Relaxed structures: NiCuSn2

One point defect at a time was put into NiCuSn2: Ni vacancy; Cu vacancy. The perfect cell has 32 atoms. Its lattice was held, and the atoms relaxed.

NiCuSn2 (Pmma), relaxed in r2SCAN:
{"group": "Pmma", "cell": {"a": 5.026, "b": 3.988, "c": 7.221}, "sites": [["Cu", "2b", 0, 0.5, 0], ["Ni", "2e", 0.25, 0, 0.1539], ["Sn", "2e", 0.25, 0, 0.7903], ["Sn", "2f", 0.25, 0.5, 0.3755]]}

NiCuSn2 (Pmma), relaxed in PBEsol:
{"group": "Pmma", "cell": {"a": 5.019, "b": 3.961, "c": 7.041}, "sites": [["Cu", "2b", 0, 0.5, 0], ["Ni", "2e", 0.25, 0, 0.1427], ["Sn", "2e", 0.25, 0, 0.7726], ["Sn", "2f", 0.25, 0.5, 0.3762]]}

NiCuSn2 (Pmma), relaxed in r2SCAN+rVV10:
{"group": "Pmma", "cell": {"a": 5.017, "b": 3.973, "c": 7.08}, "sites": [["Cu", "2b", 0, 0.5, 0], ["Ni", "2e", 0.25, 0, 0.148], ["Sn", "2e", 0.25, 0, 0.7797], ["Sn", "2f", 0.25, 0.5, 0.3766]]}

A neutral Ni vacancy in NiCuSn2 (Pmma), 32-atom cell, relaxed in r2SCAN:
{"group": "Fmm2", "cell": {"a": 10.053, "b": 15.954, "c": 14.442}, "sites": [["Cu", "16e", 0.1252, 0.1243, 0.8765], ["Cu", "16e", 0.1262, 0.1274, 0.3751], ["Ni", "4a", 0, 0, 0.9553], ["Ni", "8b", 0.25, 0.25, 0.2997], ["Ni", "8c", 0, 0.2498, 0.9497], ["Ni", "8d", 0.25, 0, 0.2965], ["Sn", "4a", 0, 0, 0.2924], ["Sn", "4a", 0, 0, 0.7733], ["Sn", "8b", 0.25, 0.25, 0.4835], ["Sn", "8c", 0, 0.1164, 0.5514], ["Sn", "8c", 0, 0.1255, 0.0627], ["Sn", "8c", 0, 0.2484, 0.7676], ["Sn", "8d", 0.2417, 0, 0.4777], ["Sn", "16e", 0.2498, 0.1254, 0.1871]]}

A neutral Ni vacancy in NiCuSn2 (Pmma), 32-atom cell, relaxed in PBEsol:
{"group": "Fmm2", "cell": {"a": 10.038, "b": 15.846, "c": 14.081}, "sites": [["Cu", "16e", 0.1251, 0.1245, 0.8748], ["Cu", "16e", 0.1258, 0.1265, 0.3738], ["Ni", "4a", 0, 0, 0.8027], ["Ni", "8b", 0.25, 0.25, 0.4454], ["Ni", "8c", 0, 0.2497, 0.8045], ["Ni", "8d", 0.249, 0, 0.9495], ["Sn", "4a", 0, 0, 0.4633], ["Sn", "4a", 0, 0, 0.9892], ["Sn", "8b", 0.25, 0.25, 0.259], ["Sn", "8c", 0, 0.1175, 0.1946], ["Sn", "8c", 0, 0.124, 0.6876], ["Sn", "8c", 0, 0.2483, 0.9901], ["Sn", "8d", 0.2435, 0, 0.2656], ["Sn", "16e", 0.2478, 0.1257, 0.5636]]}

A neutral Ni vacancy in NiCuSn2 (Pmma), 32-atom cell, relaxed in r2SCAN+rVV10:
{"group": "Fmm2", "cell": {"a": 10.034, "b": 15.892, "c": 14.161}, "sites": [["Cu", "16e", 0.1251, 0.1243, 0.8743], ["Cu", "16e", 0.126, 0.1269, 0.3742], ["Ni", "4a", 0, 0, 0.7983], ["Ni", "8b", 0.25, 0.25, 0.4477], ["Ni", "8c", 0, 0.2499, 0.8024], ["Ni", "8d", 0.2497, 0, 0.9521], ["Sn", "4a", 0, 0, 0.4606], ["Sn", "4a", 0, 0, 0.9836], ["Sn", "8b", 0.25, 0.25, 0.2619], ["Sn", "8c", 0, 0.1168, 0.1959], ["Sn", "8c", 0, 0.125, 0.6872], ["Sn", "8c", 0, 0.2486, 0.9869], ["Sn", "8d", 0.2423, 0, 0.2688], ["Sn", "16e", 0.2488, 0.1257, 0.5637]]}

A neutral Cu vacancy in NiCuSn2 (Pmma), 32-atom cell, relaxed in r2SCAN:
{"group": "C2/m", "cell": {"a": 10.053, "b": 15.954, "c": 8.798, "beta": 124.84}, "sites": [["Cu", "2a", 0, 0, 0], ["Cu", "4e", 0.25, 0.25, 0], ["Cu", "4g", 0, 0.2506, 0], ["Cu", "4i", 0.2442, 0, 0.9833], ["Ni", "8j", 0.2055, 0.1231, 0.1464], ["Ni", "8j", 0.2189, 0.3701, 0.1676], ["Sn", "4i", 0.1865, 0.5, 0.6276], ["Sn", "4i", 0.1904, 0, 0.6266], ["Sn", "8j", 0.0094, 0.126, 0.784], ["Sn", "8j", 0.0208, 0.3835, 0.8117], ["Sn", "8j", 0.1838, 0.2565, 0.6215]]}

A neutral Cu vacancy in NiCuSn2 (Pmma), 32-atom cell, relaxed in PBEsol:
{"group": "C2/m", "cell": {"a": 10.038, "b": 15.846, "c": 8.646, "beta": 125.48}, "sites": [["Cu", "2a", 0, 0, 0], ["Cu", "4e", 0.25, 0.25, 0], ["Cu", "4g", 0, 0.2499, 0], ["Cu", "4i", 0.2408, 0.5, 0.9892], ["Ni", "8j", 0.0547, 0.3711, 0.8461], ["Ni", "8j", 0.0606, 0.1234, 0.8625], ["Sn", "4i", 0.0598, 0, 0.374], ["Sn", "4i", 0.0623, 0.5, 0.3726], ["Sn", "8j", 0.0626, 0.2447, 0.3786], ["Sn", "8j", 0.224, 0.3802, 0.2106], ["Sn", "8j", 0.2362, 0.1253, 0.2318]]}

A neutral Cu vacancy in NiCuSn2 (Pmma), 32-atom cell, relaxed in r2SCAN+rVV10:
{"group": "C2/m", "cell": {"a": 10.034, "b": 15.892, "c": 8.678, "beta": 125.32}, "sites": [["Cu", "2a", 0, 0, 0], ["Cu", "4e", 0.25, 0.25, 0], ["Cu", "4g", 0, 0.2502, 0], ["Cu", "4i", 0.2397, 0.5, 0.9866], ["Ni", "8j", 0.0529, 0.3706, 0.8385], ["Ni", "8j", 0.0598, 0.1233, 0.8582], ["Sn", "4i", 0.0586, 0, 0.3733], ["Sn", "4i", 0.0642, 0.5, 0.3743], ["Sn", "8j", 0.063, 0.2439, 0.3794], ["Sn", "8j", 0.2169, 0.3816, 0.2003], ["Sn", "8j", 0.2316, 0.1254, 0.2257]]}
